Relaxed structures: W2Mo

Films of W2Mo with (001) faces were cut to different thicknesses. Each has the bulk's composition, and bare surfaces. The in-plane lattice was held at the bulk's, and all atoms relaxed.

The (001) surface of W2Mo (I4/mmm), 4.7 Å film, relaxed in PBEsol (VASP):
3
Lattice="3.147 0 0 0 3.147 0 0 0 16.1435" pbc="T T F"
W 0 0 6.641
Mo 1.573 1.573 8.072
W 0 0 9.502

The (001) surface of W2Mo (I4/mmm), 9.4 Å film, relaxed in PBEsol (VASP):
6
Lattice="3.147 0 0 0 3.147 0 0 0 20.8633" pbc="T T F"
W 0 0 6.667
Mo 1.573 1.573 8.042
W 0 0 9.656
W 1.573 1.573 11.207
Mo 0 0 12.822
W 1.573 1.573 14.196

The (001) surface of W2Mo (I4/mmm), 14.2 Å film, relaxed in PBEsol (VASP):
9
Lattice="3.147 0 0 0 3.147 0 0 0 25.5831" pbc="T T F"
W 0 0 6.664
Mo 1.573 1.573 8.044
W 0 0 9.652
W 1.573 1.573 11.225
Mo 0 0 12.792
W 1.573 1.573 14.358
W 0 0 15.931
Mo 1.573 1.573 17.539
W 0 0 18.919

The (001) surface of W2Mo (I4/mmm), 18.9 Å film, relaxed in PBEsol (VASP):
12
Lattice="3.147 0 0 0 3.147 0 0 0 30.3029" pbc="T T F"
W 0 0 6.668
Mo 1.573 1.573 8.044
W 0 0 9.651
W 1.573 1.573 11.217
Mo 0 0 12.793
W 1.573 1.573 14.36
W 0 0 15.943
Mo 1.573 1.573 17.51
W 0 0 19.086
W 1.573 1.573 20.652
Mo 0 0 22.259
W 1.573 1.573 23.635
